Relaxed structures: LaPdSn

One point defect at a time was put into LaPdSn: Pd vacancy (next to 3 La and 6 Sn); Pd-on-Sn antisite. The perfect cell has 27 atoms. Its lattice was held, and the atoms relaxed.

LaPdSn (P31m), relaxed in r2SCAN:
{"group": "P31m", "cell": {"a": 7.696, "c": 4.218}, "sites": [["La", "3c", 0, 0.4155, 0.9999], ["Pd", "1a", 0, 0, 0.0002], ["Pd", "2b", "1/3", "2/3", 0.4998], ["Sn", "3c", 0, 0.7538, 0.5002]]}

LaPdSn (P31m), relaxed in PBEsol:
{"group": "P31m", "cell": {"a": 7.589, "c": 4.183}, "sites": [["La", "3c", 0, 0.5839, 0.0001], ["Pd", "1a", 0, 0, 0.9999], ["Pd", "2b", "1/3", "2/3", 0.5001], ["Sn", "3c", 0, 0.2475, 0.4999]]}

A neutral Pd vacancy (next to 3 La and 6 Sn) in LaPdSn (P31m), 27-atom cell, relaxed in r2SCAN:
{"group": "R3m", "cell": {"a": 13.33, "c": 12.653}, "sites": [["La", "9b", 0.0551, 0.5275, 0.3333], ["La", "9b", 0.0564, 0.5282, 0.9981], ["La", "9b", 0.0708, 0.5354, 0.6693], ["Pd", "3a", 0, 0, 0.3328], ["Pd", "3a", 0, 0, 0.6631], ["Pd", "18c", 0.0004, 0.3318, 0.5002], ["Sn", "9b", 0.1623, 0.0811, 0.8322], ["Sn", "9b", 0.1649, 0.0825, 0.4972], ["Sn", "9b", 0.1691, 0.0846, 0.171]]}

A neutral Pd vacancy (next to 3 La and 6 Sn) in LaPdSn (P31m), 27-atom cell, relaxed in PBEsol:
{"group": "R3m", "cell": {"a": 13.144, "c": 12.548}, "sites": [["La", "9b", 0.0554, 0.5277, 0.3338], ["La", "9b", 0.0561, 0.528, 0.9982], ["La", "9b", 0.067, 0.5335, 0.6685], ["Pd", "3a", 0, 0, 0.333], ["Pd", "3a", 0, 0, 0.6641], ["Pd", "18c", 0.0005, 0.3322, 0.5001], ["Sn", "9b", 0.1627, 0.0814, 0.8339], ["Sn", "9b", 0.1657, 0.0828, 0.4978], ["Sn", "9b", 0.1672, 0.0836, 0.1686]]}

A neutral Pd-on-Sn antisite in LaPdSn (P31m), 27-atom cell, relaxed in r2SCAN:
27
Lattice="3.8481 -6.6652 -4.2177 -7.6963 0 -4.2177 3.8481 6.6652 -4.2177" pbc="T T T"
Pd -0.964 1.669 -10.553
Sn -0.933 -1.582 -10.542
Sn 1.836 0.017 -10.542
La -3.092 0.06 -8.483
La 1.494 2.707 -8.483
La -2.22 3.845 -8.511
Pd -3.775 6.539 -8.487
La -2.311 -3.912 -8.395
La 1.602 -2.775 -8.426
Pd 0.072 -0.125 -8.39
La 4.543 0.046 -8.395
Sn 2.902 -5.027 -6.287
Pd -0.009 -4.457 -6.31
Pd 3.864 -2.221 -6.31
Pd -3.82 -2.115 -6.346
Sn -0.943 -1.66 -6.281
Sn 1.909 -0.013 -6.281
Sn -0.951 1.647 -6.34
Pd -3.856 2.244 -6.325
Pd 3.741 2.251 -6.346
Pd -0.015 4.462 -6.325
La -3.228 0.01 -4.214
Pd -0.016 0.028 -4.214
La 1.605 2.801 -4.214
La 1.628 -2.82 -4.146
Sn -0.982 -1.646 -2.16
Sn 1.917 0.028 -2.16

A neutral Pd-on-Sn antisite in LaPdSn (P31m), 27-atom cell, relaxed in PBEsol:
27
Lattice="3.7943 -6.5719 -4.1827 -7.5886 0 -4.1827 3.7943 6.5719 -4.1827" pbc="T T T"
Sn -0.928 -1.563 -10.455
Sn 1.817 0.022 -10.455
Pd -0.939 1.626 -10.464
La 1.581 -2.738 -8.356
La -3.055 0.06 -8.413
La 1.476 2.676 -8.413
La -2.186 3.787 -8.444
Pd -3.733 6.466 -8.418
La -2.276 -3.852 -8.324
Pd 0.061 -0.105 -8.318
La 4.474 0.046 -8.324
Pd -0.006 -4.396 -6.257
Pd 3.81 -2.193 -6.257
Pd -3.771 -2.095 -6.292
Sn -0.941 1.63 -6.282
Pd -3.796 2.213 -6.275
Pd 3.699 2.219 -6.292
Pd -0.018 4.394 -6.275
Sn 2.857 -4.949 -6.243
Sn -0.931 -1.646 -6.23
Sn 1.891 -0.016 -6.23
La -3.189 0.01 -4.18
Pd -0.015 0.027 -4.179
La 1.586 2.767 -4.18
La 1.61 -2.789 -4.109
Sn -0.972 -1.629 -2.141
Sn 1.897 0.027 -2.141
